Relaxed structures: TiCoAl

Films of TiCoAl with (10-10) faces were cut to different thicknesses. Each has the bulk's composition, and bare surfaces. Indices refer to the conventional cell of the ordered crystal (P63/mmc). The in-plane lattice was held at the bulk's, and all atoms relaxed.

TiCoAl (P63/mmc), relaxed in PBEsol:
{"group": "P6_3/mmc", "cell": {"a": 4.152, "c": 10.684}, "sites": [["Al", "2a", 0, 0, 0], ["Al", "2b", 0, 0, 0.25], ["Co", "4f", "1/3", "2/3", 0.6355], ["Ti", "4f", "1/3", "2/3", 0.1007]]}

The (10-10) surface of TiCoAl (P63/mmc), 3.6 Å film, relaxed in r2SCAN:
12
Lattice="4.1715 0 0 0 10.7097 0 0 0 15.3973" pbc="T T F"
Ti 0 1.065 6.27
Ti 0 4.289 6.27
Co 0 6.755 7.19
Co 0 9.309 7.19
Al 2.086 2.677 7.519
Al 2.086 0 7.699
Al 2.086 5.355 7.699
Al 2.086 8.032 7.878
Co 0 1.401 8.207
Co 0 3.954 8.207
Ti 0 6.42 9.127
Ti 0 9.644 9.127

The (10-10) surface of TiCoAl (P63/mmc), 3.6 Å film, relaxed in PBEsol:
12
Lattice="4.1523 0 0 0 10.6841 0 0 0 15.3973" pbc="T T F"
Ti 0 1.105 6.255
Ti 0 4.237 6.255
Co 0 6.733 7.198
Co 0 9.294 7.198
Al 2.076 2.671 7.528
Al 2.076 0 7.699
Al 2.076 5.342 7.699
Al 2.076 8.013 7.869
Co 0 1.391 8.199
Co 0 3.951 8.199
Ti 0 6.447 9.142
Ti 0 9.579 9.142

The (10-10) surface of TiCoAl (P63/mmc), 7.2 Å film, relaxed in r2SCAN:
24
Lattice="4.1715 0 0 0 10.7097 0 0 0 18.9932" pbc="T T F"
Ti 0 1.129 6.533
Ti 0 4.226 6.533
Co 0 6.776 6.911
Co 0 9.289 6.911
Al 2.086 5.484 7.479
Al 2.086 10.58 7.479
Al 2.086 2.677 7.59
Al 2.086 8.032 7.727
Co 0 1.509 8.736
Co 0 3.846 8.736
Ti 0 6.402 8.988
Ti 0 9.662 8.988
Ti 2.086 1.047 10.005
Ti 2.086 4.307 10.005
Co 2.086 6.864 10.257
Co 2.086 9.201 10.257
Al 0 2.677 11.266
Al 0 8.032 11.403
Al 0 0.13 11.514
Al 0 5.225 11.514
Co 2.086 1.421 12.082
Co 2.086 3.934 12.082
Ti 2.086 6.484 12.46
Ti 2.086 9.581 12.46

The (10-10) surface of TiCoAl (P63/mmc), 7.2 Å film, relaxed in PBEsol:
24
Lattice="4.1523 0 0 0 10.6841 0 0 0 18.9932" pbc="T T F"
Ti 0 1.14 6.542
Ti 0 4.202 6.542
Co 0 6.763 6.917
Co 0 9.263 6.917
Al 2.076 5.469 7.474
Al 2.076 10.557 7.474
Al 2.076 2.671 7.606
Al 2.076 8.013 7.757
Co 0 1.493 8.731
Co 0 3.849 8.731
Ti 0 6.378 8.994
Ti 0 9.648 8.994
Ti 2.076 1.036 9.999
Ti 2.076 4.306 9.999
Co 2.076 6.835 10.262
Co 2.076 9.191 10.262
Al 0 2.671 11.236
Al 0 8.013 11.388
Al 0 0.127 11.519
Al 0 5.215 11.519
Co 2.076 1.421 12.076
Co 2.076 3.921 12.076
Ti 2.076 6.483 12.451
Ti 2.076 9.544 12.451

The (10-10) surface of TiCoAl (P63/mmc), 10.8 Å film, relaxed in r2SCAN:
36
Lattice="4.1715 0 0 0 10.7097 0 0 0 22.5891" pbc="T T F"
Ti 0 1.154 6.572
Ti 0 4.201 6.572
Co 0 6.757 6.822
Co 0 9.307 6.822
Al 2.086 5.478 7.493
Al 2.086 10.586 7.493
Al 2.086 8.032 7.627
Al 2.086 2.677 7.662
Co 0 1.49 8.818
Co 0 3.864 8.818
Ti 0 6.459 8.906
Ti 0 9.605 8.906
Ti 2.086 1.022 10.032
Ti 2.086 4.333 10.032
Co 2.086 6.828 10.155
Co 2.086 9.237 10.155
Al 0 2.677 11.239
Al 0 0 11.295
Al 0 5.355 11.295
Al 0 8.032 11.35
Co 2.086 1.473 12.434
Co 2.086 3.882 12.434
Ti 2.086 6.377 12.557
Ti 2.086 9.687 12.557
Ti 0 1.105 13.683
Ti 0 4.25 13.683
Co 0 6.845 13.771
Co 0 9.219 13.771
Al 2.086 8.032 14.927
Al 2.086 2.677 14.962
Al 2.086 0.123 15.097
Al 2.086 5.232 15.097
Co 0 1.402 15.767
Co 0 3.952 15.767
Ti 0 6.509 16.017
Ti 0 9.556 16.017

The (10-10) surface of TiCoAl (P63/mmc), 10.8 Å film, relaxed in PBEsol:
36
Lattice="4.1523 0 0 0 10.6841 0 0 0 22.5891" pbc="T T F"
Ti 0 1.164 6.597
Ti 0 4.178 6.597
Co 0 6.742 6.831
Co 0 9.284 6.831
Al 2.076 5.46 7.506
Al 2.076 10.566 7.506
Al 2.076 2.671 7.692
Al 2.076 8.013 7.651
Co 0 1.48 8.83
Co 0 3.862 8.83
Ti 0 6.441 8.917
Ti 0 9.585 8.917
Ti 2.076 1.019 10.04
Ti 2.076 4.323 10.04
Co 2.076 6.805 10.159
Co 2.076 9.221 10.159
Al 0 2.671 11.241
Al 0 0 11.295
Al 0 5.342 11.295
Al 0 8.013 11.349
Co 2.076 1.463 12.431
Co 2.076 3.879 12.431
Ti 2.076 6.361 12.549
Ti 2.076 9.665 12.549
Ti 0 1.099 13.672
Ti 0 4.243 13.672
Co 0 6.822 13.759
Co 0 9.204 13.759
Al 2.076 2.671 14.938
Al 2.076 8.013 14.897
Al 2.076 0.118 15.083
Al 2.076 5.224 15.083
Co 0 1.4 15.758
Co 0 3.942 15.758
Ti 0 6.506 15.992
Ti 0 9.52 15.992
